Relaxed structures: In2GaSe3

Sheets with different numbers of (001) layers were taken from layered In2GaSe3, stacked as in the bulk. Indices refer to the conventional cell of the ordered crystal (Cm). On the hexagonal axes of the simpler crystal in which Ga and In aren't told apart, (001) is of the type {0001}. Each sheet stands free in vacuum, and its atoms and in-plane lattice relaxed.

In2GaSe3 (Cm), relaxed in PBE+D3(BJ) (VASP):
{"group": "Cm", "cell": {"a": 20.52, "b": 3.941, "c": 8.518, "beta": 105.69}, "sites": [["Ga", "2a", 0.0016, 0, 0.0008], ["Ga", "2a", 0.1668, 0.5, 0.0011], ["In", "2a", 0.1317, 0.5, 0.6805], ["In", "2a", 0.295, 0, 0.6589], ["In", "2a", 0.3325, 0, 0.9979], ["In", "2a", 0.4641, 0.5, 0.6801], ["Se", "2a", 0.0574, 0, 0.5186], ["Se", "2a", 0.1261, 0, 0.133], ["Se", "2a", 0.2196, 0.5, 0.5027], ["Se", "2a", 0.2889, 0.5, 0.1542], ["Se", "2a", 0.392, 0, 0.5101], ["Se", "2a", 0.4666, 0, 0.1428]]}

A sheet of In2GaSe3 (Cm), 1 layer, relaxed in PBE+D3(BJ) (VASP):
12
Lattice="10.4209 -0.0018 0 -0.7423 3.8644 0 0 0 18.3431" pbc="T T F"
Se 6.761 1.299 6.479
Se 0.016 0.003 6.631
Se 2.957 2.571 6.552
In 5.239 3.01 7.783
In 2.263 0.435 7.951
In 8.925 1.714 7.955
Ga 2.23 0.428 10.58
Ga 8.947 1.719 10.588
In 5.261 3.014 10.565
Se 0.021 0.004 11.673
Se 2.885 2.558 11.754
Se 6.849 1.316 11.872

A sheet of In2GaSe3 (Cm), 2 layers, relaxed in PBE+D3(BJ) (VASP):
24
Lattice="10.4295 -0.0017 0 -0.7429 3.8674 0 0 0 26.5438" pbc="T T F"
Se 6.764 1.299 6.469
Se 2.953 2.572 6.541
Se 0.016 0.003 6.619
In 5.238 3.011 7.768
In 2.262 0.435 7.943
In 8.932 1.716 7.94
In 5.25 3.014 10.549
Ga 2.229 0.428 10.572
Ga 8.956 1.72 10.57
Se 0.018 0.003 11.656
Se 2.88 2.558 11.745
Se 6.849 1.316 11.838
Se 9.039 1.736 14.708
Se 2.275 0.437 14.847
Se 5.217 3.007 14.771
In 7.505 3.447 15.992
In 4.522 0.869 16.165
In 0.773 2.154 16.176
Ga 4.495 0.863 18.795
Ga 0.792 2.157 18.808
In 7.528 3.451 18.773
Se 2.287 0.439 19.891
Se 5.151 2.994 19.963
Se 9.115 1.751 20.079
